Computed properties of YCoS3 (Pm-3m)

This crystal was modelled from YTiS3 (Pm-3m; itself made from LaAlO3 by substitution) by replacing Ti by Co.

We optimised the atoms and lattice with plane-wave PBEsol in VASP, keeping the symmetry. We then ran r2SCAN (Quantum ESPRESSO) on the result. For comparison we relaxed it with the machine-learned potential PET-OMat-S.

Computing times, on virtual CPUs of a shared server
Method | k-points | One run
PBEsol (VASP) | 8×8×8 | not given
r2SCAN (Quantum ESPRESSO) | 8×8×8 | 7.8 min on 8 CPUs
PET-OMat-S | n/a | under 1 s on 1 CPU
One run is the wall time to compute the 5-atom cell from scratch, at fixed geometry with those k-points, plus any analysis of its bands, orbitals and charges, which differs between methods.

A machine-learned potential finds that this structure, once disturbed, distorts and gains at least 372 meV per atom. The density of states is a broadened average over interpolated bands, and can be 20% or more from the value at the Fermi level itself. The formation energy's elemental references include the S8 molecule. Bulk YCoS3 was computed with parallel spins. At its relaxed geometry under PBEsol, the lower of two antiparallel starts ends within 15 meV per magnetic atom, so the true order is left open.

The crystal is cubic (Pm-3m). Its primitive cell in fractional coordinates:
a, b, c = 4.405, 4.405, 4.405 Å; α, β, γ = 90°, 90°, 90°
S 0 0.5 0
S 0 0 0.5
S 0.5 0 0
Co 0 0 0
Y 0.5 0.5 0.5

At 0 K, PET-OMat-S finds it unstable, with imaginary vibration at the zone centre (down to 195i cm⁻¹).

Property | PBEsol | PET-OMat-S | r2SCAN
Formation energy (eV/atom) | −0.830 | −0.745 | n/a
Spin moment per atom (μB) | 0.07 | n/a | 0.27
Volume per atom (Å³) | 17.09 | 17.92 | n/a
Bulk modulus (GPa) | n/a | 90 | n/a
Density of states at E_F (states/eV per atom) | 1.08 | n/a | 0.86

It has no band gap in PBEsol, and the states at the Fermi level are mainly Co d and S p. With 11×11×11 k-points in place of 8×8×8, PBEsol gives a spin moment per atom of 0.04 μB.